Cubic CsRbAgInCl6 from first principles

CsRbAgInCl6 was built from Cs2AgInCl6 (Fm-3m) by replacing 50% of the Cs by Rb in an ordered pattern.

The geometry is from PBE (VASP, 450 eV cutoff) under symmetry constraints. Single-point runs followed with the hybrid HSE06@PBE (GPAW) and r2SCAN (GPAW). Values from the machine-learned potential PET-OMat-S follow a separate relaxation.

Computing times, on virtual CPUs of a shared server
Method | k-points | One run
PBE (VASP) | 4×4×4 | not given
r2SCAN (GPAW) | 4×4×4 | 5.2 min on 4 CPUs
HSE06@PBE (GPAW) | 3×3×3 | 1.7 min on 4 CPUs
PET-OMat-S | n/a | under 1 s on 1 CPU
One run is the wall time to compute the 10-atom cell from scratch, at fixed geometry with those k-points, plus any analysis of its bands, orbitals and charges, which differs between methods.

data_CsRbAgInCl6
_symmetry_space_group_name_H-M 'F-43m'
_symmetry_Int_Tables_number 216
_cell_length_a 10.601
_cell_length_b 10.601
_cell_length_c 10.601
_cell_angle_alpha 90
_cell_angle_beta 90
_cell_angle_gamma 90
loop_
_atom_site_label
_atom_site_fract_x
_atom_site_fract_y
_atom_site_fract_z
Cl1 0 0 0.2417
Ag1 0 0 0.5
In1 0 0 0
Rb1 0.25 0.25 0.25
Cs1 0.25 0.25 0.75

In has 6 Cl at 2.56 Å; Ag has 6 Cl at 2.74 Å.

Property | Method and value
Band gap (eV) | PBE gives 1.00, HSE06@PBE gives 2.33, r2SCAN gives 1.51
Formation energy (eV/atom) | PBE gives −1.396, PET-OMat-S gives −1.541
Volume per atom (Å³) | PBE gives 29.79, PET-OMat-S gives 29.86
Bulk modulus (GPa) | PBE gives 26, PET-OMat-S gives 25
Harmonic-mean electron mass (m_e) | PBE gives 0.271
Shear modulus (GPa) | PBE gives 9, PET-OMat-S gives 9

In PBE the gap is direct; the valence edge is mainly Ag d and Cl p; the conduction edge is mainly In s and Ag s. Local-orbital revPBE in the program SIESTA disagrees on the volume per atom, giving 31.99 Å³.

At 0 K, PBE finds a vibration that is very soft or unstable.